Computed properties of Mn2HgSn (Fm-3m)

This crystal was modelled from Mn2HgZn (Fm-3m; itself made from MnZn by substitution) by replacing Zn by Sn.

How was it computed?
PBE: plane-wave DFT (Quantum ESPRESSO), gave the structure
PET-OMat-S: machine-learned potential, relaxed for itself

Computing times, on virtual CPUs of a shared server
Method | k-points | One run
PBE (Quantum ESPRESSO) | 11×11×11 | 2.1 min on 8 CPUs
PET-OMat-S | n/a | under 1 s on 1 CPU
One run is the wall time to compute the 4-atom cell from scratch, at fixed geometry with those k-points, plus any analysis of its bands, orbitals and charges, which differs between methods.

A machine-learned potential finds that this structure, once disturbed, distorts and gains at least 45 meV per atom. The formation energy's elemental references include antiferromagnetic fcc Mn. Bulk Mn2HgSn was computed with one antiparallel order, which can lower its symmetry. At its relaxed geometry under PBE, the parallel order ends about 55 meV per magnetic atom higher, and no other order was tried.

What does the calculation predict?
Property | PBE | PET-OMat-S
Formation energy (eV/atom) | 0.271 | 0.306
Volume per atom (Å³) | 18.64 | 18.07

It has no band gap in PBE.

What is known of its stability?
At 0 K, PET-OMat-S finds it unstable against strain. In PBE it is unstable against its elements.

Where are the atoms?
The crystal is cubic, Fm-3m (No. 225), with a = 6.682 Å. Its sites are Mn 8c (1/4, 1/4, 1/4); Sn 4b (0, 0, 1/2); Hg 4a (0, 0, 0).